Relaxed structures: In2AlGaAs3Sb

In In2AlGaAs3Sb, one In atom in 8 was replaced by Sn or Pb. All runs used one cell of 32 atoms, in which the atoms and the lattice relaxed.

Sn substituting for In in In2AlGaAs3Sb (Pmm2), 1 in 8, relaxed in PBEsol (VASP):
32
Lattice="0 8.4588 6.0121 0 -8.4642 6.0197 8.511 -0.0027 6.0159" pbc="T T T"
Al 2.149 0.01 3.047
Sb 0 -4.229 4.409
As 0 -0.021 4.366
As 4.266 -0.006 4.372
Sb 0 4.263 4.375
In 0 -6.458 6.072
In 0 -2.016 6.092
In 4.256 -2.007 6.074
Sn 0 2.013 6.07
In 4.273 2.001 6.054
In 0 6.465 6.095
As 2.125 -6.413 7.634
As 2.13 -2.071 7.637
As 6.381 -2.049 7.641
As 6.386 2.048 7.63
As 2.156 2.054 7.649
As 2.13 6.413 7.638
Ga 2.15 -4.25 8.875
Ga 6.389 -4.212 8.891
Ga 2.122 4.25 8.887
Ga 6.361 4.211 8.871
Al 2.118 -0.027 9.07
Al 6.362 0.008 9.063
Sb 4.261 -4.234 10.421
As 0 -0.012 10.397
As 4.245 -0.009 10.388
Sb 4.25 4.227 10.417
In 4.255 -2.01 12.09
In 4.238 1.999 12.07
As 6.381 -2.074 13.653
As 6.355 2.051 13.665
Al 6.393 -0.03 15.086

Pb substituting for In in In2AlGaAs3Sb (Pmm2), 1 in 8, relaxed in PBEsol (VASP):
32
Lattice="0 8.4612 6.0354 0 -8.4612 6.0354 8.5215 0 6.0354" pbc="T T T"
Al 2.144 -0.004 3.038
As 0 -0.084 4.312
Sb 0 4.302 4.345
Sb 0 -4.239 4.414
As 4.25 -0.008 4.398
In 0 -6.457 6.086
In 0 -2.02 6.093
In 4.258 -2.005 6.094
Pb 0 2.003 6.108
In 4.29 2.004 6.081
In 0 6.463 6.104
As 2.116 -6.405 7.652
As 6.384 -2.061 7.651
As 2.133 -2.049 7.65
As 2.241 2.065 7.738
As 6.406 2.056 7.652
As 2.138 6.4 7.651
Ga 2.148 -4.228 8.886
Ga 6.375 -4.206 8.939
Ga 6.373 4.233 8.886
Ga 2.147 4.255 8.939
Al 2.143 -0.016 9.12
Al 6.377 -0.004 9.073
As 0 -0.001 10.428
As 4.271 -0.008 10.433
Sb 4.245 -4.224 10.463
Sb 4.277 4.237 10.463
In 4.264 -2.005 12.129
In 4.232 2.004 12.117
As 6.389 -2.049 13.686
As 6.281 2.065 13.774
Al 6.379 -0.016 15.155
